Crystal record: Ti3S3SeTe2 (P31m)

Ti3S3SeTe2 was modelled from Hf3S3SeTe2 (P31m; itself made from HfSTe by substitution) by replacing Hf by Ti.

How was it computed?
The geometry is from r2SCAN+D3(BJ) (500 eV cutoff) under symmetry constraints. Values from the hybrid HSE06+D3(BJ) and rVV10 follow a separate relaxation.

Computing times, on virtual CPUs of a shared Intel Xeon server
Method | k-points | One run
r2SCAN+D3(BJ) | 6×6×6 | 2.2 min on 1 CPU
rVV10 | 6×6×6 | 57 s on 1 CPU
r2SCAN+D3(BJ)-ATM | 6×6×6 | 96 s on 1 CPU
HSE06+D3(BJ) | 6×6×6 | 2.5 min on 6 CPUs
One run is the wall time to compute the 9-atom cell from scratch, at fixed geometry with those k-points, plus any analysis of its bands, orbitals and charges, which differs between methods.

The formation energy's elemental references include the S8 molecule. HSE06+D3(BJ): In tests on layered crystals, this functional made a layer's own lattice about 1% too small, and put the layers about 3% too close. HSE06+D3(BJ) tends to make a metal's bands too wide and its moments too large, so a GGA is often nearer to measurement. The density of states is a broadened average over interpolated bands, and can be 20% or more from the value at the Fermi level itself.

What does the calculation predict?
Formation energy (eV/atom): r2SCAN+D3(BJ) gives −1.297, HSE06+D3(BJ) gives −1.287, rVV10 gives −1.133
Volume per atom (Å³): r2SCAN+D3(BJ) gives 22.40, HSE06+D3(BJ) gives 20.64, rVV10 gives 23.11
Bulk modulus (GPa): rVV10 gives 34
Density of states at E_F (states/eV per atom): r2SCAN+D3(BJ) gives 0.33, HSE06+D3(BJ) gives 0.22, rVV10 gives 0.41
Shear modulus (GPa): rVV10 gives 20
Highest phonon at Γ (cm⁻¹): r2SCAN+D3(BJ) gives 360, rVV10 gives 336

It has no band gap in r2SCAN+D3(BJ), and the states at the Fermi level are mainly Ti d. It has none in HSE06+D3(BJ) either.

What is known of its stability?
At 0 K, r2SCAN+D3(BJ) finds no imaginary vibration at the zone centre.

Where are the atoms?
The crystal is trigonal (P31m). Its primitive cell in POSCAR format:
Ti3S3SeTe2
1.0
3.0638 0 5.3067
3.0638 0 -5.3067
0 6.1998 0
S Se Te Ti
3 1 2 3
Direct
0 0.3376 0.2311
0.3376 0 0.2311
0.6624 0.6624 0.2311
0 0 0.7684
0.6667 0.3333 0.7273
0.3333 0.6667 0.7273
0 0.6731 0.0278
0.3269 0.3269 0.0278
0.6731 0 0.0278